Relaxed structures: Hf4ZrMn5

In Hf4ZrMn5, the spins of the Mn atoms were started parallel, alternating in sign from one plane of Mn to the next, or absent. The atoms, the lattice and the sizes of the moments relaxed in each state.

Hf4ZrMn5 (P4/mmm), spins alternating (100) planes, relaxed in PBEsol (VASP):
{"group": "P4/mmm", "cell": {"a": 3.121, "c": 15.59}, "sites": [["Hf", "2g", 0, 0, 0.201], ["Hf", "2g", 0, 0, 0.4003], ["Mn", "1d", 0.5, 0.5, 0.5], ["Mn", "2h", 0.5, 0.5, 0.1014], ["Mn", "2h", 0.5, 0.5, 0.3009], ["Zr", "1a", 0, 0, 0]]}

Hf4ZrMn5 (P4/mmm), spins alternating (110) planes, relaxed in PBEsol (VASP):
{"group": "P4/mmm", "cell": {"a": 3.117, "c": 15.599}, "sites": [["Hf", "2g", 0, 0, 0.201], ["Hf", "2g", 0, 0, 0.4002], ["Mn", "1d", 0.5, 0.5, 0.5], ["Mn", "2h", 0.5, 0.5, 0.1012], ["Mn", "2h", 0.5, 0.5, 0.3008], ["Zr", "1a", 0, 0, 0]]}

Hf4ZrMn5 (P4/mmm), no spin, relaxed in PBEsol (VASP):
{"group": "P4/mmm", "cell": {"a": 3.119, "c": 15.599}, "sites": [["Hf", "2g", 0, 0, 0.201], ["Hf", "2g", 0, 0, 0.4003], ["Mn", "1d", 0.5, 0.5, 0.5], ["Mn", "2h", 0.5, 0.5, 0.1014], ["Mn", "2h", 0.5, 0.5, 0.3008], ["Zr", "1a", 0, 0, 0]]}
